Relaxed structures: GeH4

In GeH4, every Ge atom was replaced by Si or Pb. Each began in the structure of GeH4, and the atoms and the lattice relaxed within its symmetry.

GeH4 (Cmcm), unstable to distortion according to a learned potential, relaxed in r2SCAN (VASP):
{"group": "Cmcm", "cell": {"a": 3.939, "b": 10.581, "c": 4.23}, "sites": [["Ge", "4c", 0, 0.2515, 0.75], ["H", "4c", 0, 0.4557, 0.25], ["H", "4c", 0, 0.4729, 0.75], ["H", "8f", 0, 0.0355, 0.0015]]}

GeH4 (Cmcm), unstable to distortion according to a learned potential, relaxed in LDA (CP2K):
{"group": "Cmcm", "cell": {"a": 3.847, "b": 9.843, "c": 4.105}, "sites": [["Ge", "4c", 0, 0.2298, 0.75], ["H", "4c", 0, 0.4569, 0.75], ["H", "4c", 0, 0.4647, 0.25], ["H", "8f", 0, 0.0404, 0.5064]]}

SiH4 (Cmcm), unstable to distortion according to a learned potential, relaxed in r2SCAN (VASP):
{"group": "Cmcm", "cell": {"a": 3.767, "b": 9.966, "c": 3.997}, "sites": [["H", "4c", 0, 0.4546, 0.75], ["H", "4c", 0, 0.4695, 0.25], ["H", "8f", 0, 0.0388, 0.5117], ["Si", "4c", 0, 0.2351, 0.75]]}

PbH4 (Cmcm), unstable to distortion according to a learned potential, relaxed in PBEsol (VASP):
{"group": "Cmcm", "cell": {"a": 4.247, "b": 11.426, "c": 4.712}, "sites": [["H", "4c", 0, 0.4417, 0.25], ["H", "4c", 0, 0.4897, 0.75], ["H", "8f", 0, 0.0338, 0.0088], ["Pb", "4c", 0, 0.2727, 0.75]]}

SiH4 (Cmcm), held on the lattice of GeH4, relaxed in PBEsol (VASP):
{"group": "Cmcm", "cell": {"a": 3.871, "b": 9.806, "c": 4.176}, "sites": [["H", "4c", 0, 0.4558, 0.25], ["H", "4c", 0, 0.4632, 0.75], ["H", "8f", 0, 0.0408, 0.5063], ["Si", "4c", 0, 0.2424, 0.75]]}

SiH4 (Cmcm), held on the lattice of GeH4, relaxed in r2SCAN (VASP):
{"group": "Cmcm", "cell": {"a": 3.936, "b": 10.63, "c": 4.226}, "sites": [["H", "4c", 0, 0.464, 0.75], ["H", "4c", 0, 0.4649, 0.25], ["H", "8f", 0, 0.0354, 0.5058], ["Si", "4c", 0, 0.2481, 0.75]]}

SiH4 (Cmcm), held on the lattice of GeH4, relaxed in LDA (CP2K):
{"group": "Cmcm", "cell": {"a": 3.849, "b": 9.835, "c": 4.1}, "sites": [["H", "4c", 0, 0.4492, 0.75], ["H", "4c", 0, 0.4718, 0.25], ["H", "8f", 0, 0.0411, 0.5162], ["Si", "4c", 0, 0.2274, 0.75]]}
